Sc2HfO5 (Cmc21)

This crystal was modelled from Sc2TiO5 (Cmc21) by replacing Ti by Hf.

Method
Quantum ESPRESSO relaxed the cell in PBEsol, with GBRV 1.5 ultrasoft PBEsol pseudopotentials, cutoffs of 45 Ry for the orbitals and 360 Ry for the density, and Gaussian smearing of 0.1 eV. That geometry also served for r2SCAN (VASP). A copy was also relaxed with the machine-learned potential MACE-MPA-0.

Computing times, on virtual CPUs of a shared server
Method | k-points | One run
PBEsol (Quantum ESPRESSO) | 10×10×4 | 4.7 min on 16 CPUs
r2SCAN (VASP) | 10×10×4 | not given
MACE-MPA-0 | n/a | under 1 s on 1 CPU
One run is the wall time to compute the 16-atom cell from scratch, at fixed geometry with those k-points, plus any analysis of its bands, orbitals and charges, which differs between methods.

Structure
The crystal is orthorhombic (Cmc21). Its primitive cell in extended XYZ format, in Å:
16
Lattice="1.966 -5.1729 0 1.966 5.1729 0 0 0 10.3963" pbc="T T T"
O 1.966 -0.488 1.19
O 1.966 -3.194 4.431
O 1.966 -2.427 7.834
O 1.966 -3.09 0.73
O 1.966 -0.501 4.002
O 1.966 2.427 2.636
O 1.966 3.194 9.629
O 1.966 0.488 6.388
O 1.966 0.501 9.2
O 1.966 3.09 5.928
Sc 1.966 -1.436 5.871
Sc 1.966 -1.952 2.582
Sc 1.966 1.952 7.78
Sc 1.966 1.436 0.673
Hf 1.966 -1.41 9.747
Hf 1.966 1.41 4.549

Properties
Property | Method and value
Band gap (eV) | PBEsol gives 4.64, r2SCAN gives 5.27
Formation energy (eV/atom) | PBEsol gives −3.642, MACE-MPA-0 gives −3.717
Volume per atom (Å³) | PBEsol gives 13.22, MACE-MPA-0 gives 13.72
Bulk modulus (GPa) | MACE-MPA-0 gives 155

In PBEsol the gap is indirect; the valence edge is mainly O p; the conduction edge is mainly Sc d and Hf d.

Stability
At 0 K, MACE-MPA-0 finds no imaginary vibration in a supercell of 64 atoms.